SnPI (F-43m)

The starting structure is that of SnS2 (Fd-3m), with S replaced by equal parts of P and I in one ordered arrangement.

GPAW relaxed the cell in PBEsol, with GPAW's PBE PAW data sets, plane waves to 550 eV, Gaussian smearing of 0.1 eV. That geometry also served for r2SCAN (VASP). A copy was also relaxed with the machine-learned potential SevenNet-0.

Computing times, on virtual CPUs of a shared server
Method | k-points | One run
PBEsol (GPAW) | 5×5×5 | 3 min on 2 CPUs
r2SCAN (VASP) | 5×5×5 | not given
SevenNet-0 | n/a | under 1 s on 1 CPU
One run is the wall time to compute the 12-atom cell from scratch, at fixed geometry with those k-points, plus any analysis of its bands, orbitals and charges, which differs between methods.

A machine-learned potential finds that this structure, once disturbed, distorts and gains at least 44 meV per atom. Spin-orbit coupling is left out of the properties listed below, though the crystal holds I. The formation energy's elemental references include the I2 molecule and orthorhombic P.

The crystal is cubic (F-43m). Its primitive cell in POSCAR format:
SnPI
1.0
0 5.7139 5.7139
5.7139 0 5.7139
5.7139 5.7139 0
P Sn I
4 4 4
Direct
0.1272 0.1272 0.6185
0.6185 0.1272 0.1272
0.1272 0.1272 0.1272
0.1272 0.6185 0.1272
0.3523 0.3523 0.943
0.943 0.3523 0.3523
0.3523 0.3523 0.3523
0.3523 0.943 0.3523
0.6257 0.6257 0.123
0.123 0.6257 0.6257
0.6257 0.6257 0.6257
0.6257 0.123 0.6257

At 0 K, SevenNet-0 finds almost no stiffness against one strain.

Method | Band gap (eV) | Formation energy (eV/atom) | Volume per atom (Å³)
PBEsol | 0.03 | −0.030 | 31.09
SevenNet-0 | n/a | −0.082 | 34.99
r2SCAN | 0.37 | n/a | n/a